Relaxed structures: SrPt3Ga2

One point defect at a time was put into SrPt3Ga2: Ga vacancy; Ga-on-Pt antisite; H interstitial. The perfect cell has 36 atoms. Its lattice was held, and the atoms relaxed.

A neutral Ga vacancy in SrPt3Ga2 (P6/mmm), 36-atom cell, relaxed in r2SCAN:
{"group": "R32", "cell": {"a": 9.815, "c": 23.772}, "sites": [["Ga", "3a", 0, 0, 0], ["Ga", "6c", 0, 0, 0.1662], ["Ga", "6c", 0, 0, 0.3329], ["Ga", "9d", 0, 0.336, 0], ["Ga", "9e", 0, 0.3341, 0.5], ["Pt", "18f", 0.0005, 0.1671, 0.2499], ["Pt", "18f", 0.0008, 0.1638, 0.4165], ["Pt", "18f", 0.0009, 0.1678, 0.9169], ["Sr", "9d", 0, 0.668, 0], ["Sr", "9e", 0, 0.6817, 0.5]]}

A neutral Ga vacancy in SrPt3Ga2 (P6/mmm), 36-atom cell, relaxed in PBEsol:
{"group": "R32", "cell": {"a": 9.724, "c": 23.816}, "sites": [["Ga", "3a", 0, 0, 0], ["Ga", "6c", 0, 0, 0.1663], ["Ga", "6c", 0, 0, 0.3332], ["Ga", "9d", 0, 0.3365, 0], ["Ga", "9e", 0, 0.3348, 0.5], ["Pt", "18f", 0.0005, 0.167, 0.25], ["Pt", "18f", 0.0007, 0.1677, 0.917], ["Pt", "18f", 0.0008, 0.1637, 0.417], ["Sr", "9d", 0, 0.6681, 0], ["Sr", "9e", 0, 0.6816, 0.5]]}

A neutral Ga-on-Pt antisite in SrPt3Ga2 (P6/mmm), 36-atom cell, relaxed in r2SCAN:
{"group": "C2/m", "cell": {"a": 16.831, "b": 9.815, "c": 9.742, "beta": 124.75}, "sites": [["Ga", "2d", 0, 0.5, 0.5], ["Ga", "8j", 0.0814, 0.1687, 0.9108], ["Ga", "8j", 0.0847, 0.3312, 0.4111], ["Ga", "8j", 0.2475, 0.1683, 0.7479], ["Pt", "2a", 0, 0, 0], ["Pt", "4e", 0.25, 0.25, 0], ["Pt", "4f", 0.25, 0.25, 0.5], ["Pt", "4i", 0.1633, 0, 0.8287], ["Pt", "4i", 0.1683, 0.5, 0.3327], ["Pt", "8j", 0.0841, 0.2655, 0.6672], ["Pt", "8j", 0.0853, 0.2484, 0.1639], ["Sr", "4i", 0.0833, 0, 0.4181], ["Sr", "4i", 0.0845, 0.5, 0.924], ["Sr", "4i", 0.2452, 0, 0.2476]]}

A neutral Ga-on-Pt antisite in SrPt3Ga2 (P6/mmm), 36-atom cell, relaxed in PBEsol:
{"group": "C2/m", "cell": {"a": 16.84, "b": 9.724, "c": 9.723, "beta": 125.26}, "sites": [["Ga", "2d", 0, 0.5, 0.5], ["Ga", "8j", 0.0815, 0.1686, 0.9112], ["Ga", "8j", 0.0845, 0.3305, 0.4112], ["Ga", "8j", 0.2478, 0.1677, 0.7481], ["Pt", "2a", 0, 0, 0], ["Pt", "4e", 0.25, 0.25, 0], ["Pt", "4f", 0.25, 0.25, 0.5], ["Pt", "4i", 0.1637, 0, 0.8293], ["Pt", "4i", 0.1678, 0.5, 0.333], ["Pt", "8j", 0.0841, 0.2641, 0.667], ["Pt", "8j", 0.0852, 0.2486, 0.164], ["Sr", "4i", 0.0834, 0, 0.418], ["Sr", "4i", 0.0841, 0.5, 0.9238], ["Sr", "4i", 0.2452, 0, 0.2482]]}

A neutral H interstitial in SrPt3Ga2 (P6/mmm), 36-atom cell, relaxed in r2SCAN:
{"group": "C2", "cell": {"a": 16.831, "b": 9.815, "c": 9.742, "beta": 124.75}, "sites": [["Ga", "4c", 0.0836, 0.5815, 0.4169], ["Ga", "4c", 0.0837, 0.4151, 0.9172], ["Ga", "4c", 0.0837, 0.914, 0.4197], ["Ga", "4c", 0.0838, 0.0869, 0.9167], ["Ga", "4c", 0.2487, 0.4148, 0.7482], ["Ga", "4c", 0.2499, 0.5811, 0.2495], ["H", "2a", 0, 0.8943, 0], ["Pt", "2a", 0, 0.2487, 0], ["Pt", "2b", 0, 0.7477, 0.5], ["Pt", "4c", 0.083, 0.9987, 0.6678], ["Pt", "4c", 0.0831, 0.4983, 0.6666], ["Pt", "4c", 0.0835, 0.4985, 0.1675], ["Pt", "4c", 0.0847, 0.9943, 0.1702], ["Pt", "4c", 0.1675, 0.2489, 0.8329], ["Pt", "4c", 0.1688, 0.7479, 0.3374], ["Pt", "4c", 0.249, 0.0003, 0.4989], ["Pt", "4c", 0.2493, 0.9982, 0.0001], ["Sr", "4c", 0.0831, 0.2484, 0.4174], ["Sr", "4c", 0.0875, 0.7456, 0.9122], ["Sr", "4c", 0.2491, 0.2488, 0.2516]]}

A neutral H interstitial in SrPt3Ga2 (P6/mmm), 36-atom cell, relaxed in PBEsol:
{"group": "C2", "cell": {"a": 16.84, "b": 9.724, "c": 9.723, "beta": 125.26}, "sites": [["Ga", "4c", 0.0836, 0.5816, 0.4168], ["Ga", "4c", 0.0836, 0.4152, 0.9172], ["Ga", "4c", 0.0837, 0.0865, 0.9168], ["Ga", "4c", 0.0838, 0.9141, 0.4195], ["Ga", "4c", 0.2489, 0.4149, 0.7483], ["Ga", "4c", 0.2499, 0.5812, 0.2495], ["H", "2a", 0, 0.8906, 0], ["Pt", "2a", 0, 0.2489, 0], ["Pt", "2b", 0, 0.7479, 0.5], ["Pt", "4c", 0.083, 0.9988, 0.6676], ["Pt", "4c", 0.0831, 0.4984, 0.6666], ["Pt", "4c", 0.0835, 0.4986, 0.1674], ["Pt", "4c", 0.0844, 0.9949, 0.1696], ["Pt", "4c", 0.1673, 0.2489, 0.8329], ["Pt", "4c", 0.1685, 0.7481, 0.3367], ["Pt", "4c", 0.2491, 0.0005, 0.4989], ["Pt", "4c", 0.2494, 0.9982, 0.0001], ["Sr", "4c", 0.0831, 0.2486, 0.4175], ["Sr", "4c", 0.0882, 0.7456, 0.9116], ["Sr", "4c", 0.2488, 0.2489, 0.2518]]}
